Relaxed structures: BaAl2ZrO6

In BaAl2ZrO6, every Ba atom was replaced by Ca or Sr. Each began in the structure of BaAl2ZrO6, and the atoms and the lattice relaxed within its symmetry.

CaAl2ZrO6 (P4/mmm), unstable to distortion according to a learned potential, relaxed in PBE (VASP):
{"group": "P4/mmm", "cell": {"a": 3.675, "c": 7.406}, "sites": [["Al", "2g", 0, 0, 0.2509], ["Ca", "1c", 0.5, 0.5, 0], ["O", "1a", 0, 0, 0], ["O", "1b", 0, 0, 0.5], ["O", "4i", 0, 0.5, 0.2784], ["Zr", "1d", 0.5, 0.5, 0.5]]}

SrAl2ZrO6 (P4/mmm), held on the lattice of BaAl2ZrO6, relaxed in PBE (VASP):
{"group": "P4/mmm", "cell": {"a": 3.783, "c": 7.543}, "sites": [["Al", "2g", 0, 0, 0.2557], ["O", "1a", 0, 0, 0], ["O", "1b", 0, 0, 0.5], ["O", "4i", 0, 0.5, 0.2836], ["Sr", "1c", 0.5, 0.5, 0], ["Zr", "1d", 0.5, 0.5, 0.5]]}
